Crystal record: Cs4Pb4I3Cl9 (Pm)

This crystal was built from CsPbI3 (Pnma) by replacing 75% of the I by Cl in an ordered pattern.

Method
We optimised the atoms and lattice with plane-wave r2SCAN in VASP, keeping the symmetry. We then ran the hybrid HSE06 (VASP) on the result.

Computing times, on virtual CPUs of a shared Intel Xeon server
Method | k-points | One run
r2SCAN (VASP) | 2×5×1 | not given
r2SCAN (GPAW) | 2×5×1 | 19 min on 6 CPUs
TM (VASP) | 2×5×1 | not given
r2SCAN0 (VASP) | 1×3×1 | not given
HSE06 (VASP) | 1×3×1 | not given
One run is the wall time to compute the 20-atom cell from scratch, at fixed geometry with those k-points, plus any analysis of its bands, orbitals and charges, which differs between methods.

Spin-orbit coupling is left out of the properties listed below, though the crystal holds I and Pb. The formation energy's elemental references include the I2 molecule.

Structure
The crystal is monoclinic (Pm). Its primitive cell in extended XYZ format, in Å:
20
Lattice="9.5631 0 0.1459 0 4.5486 0 0.2503 0 17.1979" pbc="T T T"
Cl 6.805 1.137 5.258
Cl 3.017 3.411 12.088
Cl 7.689 3.411 13.666
Cl 2.084 1.137 3.792
Cl 1.751 3.411 0.59
Cl 6.327 3.411 8.758
Cl 3.339 1.137 8.667
Cl 9.482 1.137 10.463
Cl 5.24 3.411 1.958
I 8.526 1.137 17.229
I 0.391 3.411 6.633
I 4.419 1.137 15.236
Cs 5.78 1.137 11.564
Cs 4.167 3.411 5.631
Cs 8.763 3.411 3.192
Cs 0.831 1.137 13.735
Pb 7.879 1.137 7.786
Pb 1.805 3.411 9.633
Pb 6.532 3.411 16.191
Pb 3.307 1.137 1.369

Stability
At 0 K, the machine-learned potential PET-MAD-S 1.6 finds a vibration that is very soft or unstable. Its r2SCAN energy of mixing from CsPbI3 and CsPbCl3 in the Pnma structure is +18 meV/atom.

Properties
Method | Band gap (eV) | Formation energy (eV/atom) | Volume per atom (Å³) | Harmonic-mean electron mass (m_e)
r2SCAN | 3.03 | −1.643 | 37.40 | 0.905
HSE06 | 3.50 | n/a | n/a | n/a

In r2SCAN the gap is indirect; the valence edge is mainly I p; the conduction edge is mainly Pb p. r2SCAN0 typically makes a semiconductor's gap 0.7 eV too wide. The hybrid r2SCAN0 in the program VASP disagrees on the band gap, giving 4.39 eV.